Orthorhombic RhInCu2 from first principles

This crystal was modelled from CoAgCu2 (Pmm2; itself made from Ag by substitution) by replacing Co by Rh, then replacing Ag by In.

How was it computed?
Structure relaxed by r2SCAN in our DFT code. Relaxed separately: the hybrid HSE06 (our DFT code) and PBEsol (our DFT code).

Computing times, on virtual CPUs of a shared AMD EPYC server
Method | k-points | One run
r2SCAN (our DFT code) | 14×4×8 | 2.9 min on 1 CPU
PBEsol (our DFT code) | 14×4×8 | 1.8 min on 1 CPU
MS-B86bl (VASP) | 14×4×8 | not given
r2SCAN+SOC (our DFT code) | 14×4×8 | 86 s on 4 CPUs
HSE06 (our DFT code) | 11×3×7 | 2.4 min on 6 CPUs
One run is the wall time to compute the 8-atom cell from scratch, at fixed geometry with those k-points, plus any analysis of its bands, orbitals and charges, which differs between methods.

HSE06 tends to make a metal's bands too wide and its moments too large, so a GGA is often nearer to measurement. The density of states is a broadened average over interpolated bands, and can be 20% or more from the value at the Fermi level itself.

What does the calculation predict?
Formation energy (eV/atom): r2SCAN gives −0.018, HSE06 gives −0.086, PBEsol gives 0.002
Volume per atom (Å³): r2SCAN gives 14.45, HSE06 gives 14.67, PBEsol gives 14.21
Bulk modulus (GPa): r2SCAN gives 145, HSE06 gives 128, PBEsol gives 152
Density of states at E_F (states/eV per atom): r2SCAN gives 0.42, HSE06 gives 0.32, PBEsol gives 0.45
Shear modulus (GPa): r2SCAN gives 52, HSE06 gives 45, PBEsol gives 55
Debye temperature from elasticity (K): r2SCAN gives 314, HSE06 gives 294, PBEsol gives 323

It has no band gap in r2SCAN. It has none in HSE06 either.

What is known of its stability?
At 0 K, PBEsol finds no imaginary vibration at the zone centre.

Where are the atoms?
The crystal is orthorhombic (Pmm2). Its primitive cell in extended XYZ format, in Å:
8
Lattice="2.8561 0 0 0 8.5397 0 0 0 4.7394" pbc="T T T"
Rh 0 0 3.043
Rh 1.428 0 0.827
Cu 1.428 4.27 3.874
Cu 1.428 6.342 2.368
Cu 1.428 2.198 2.368
Cu 0 4.27 1.751
In 0 6.387 4.733
In 0 2.152 4.733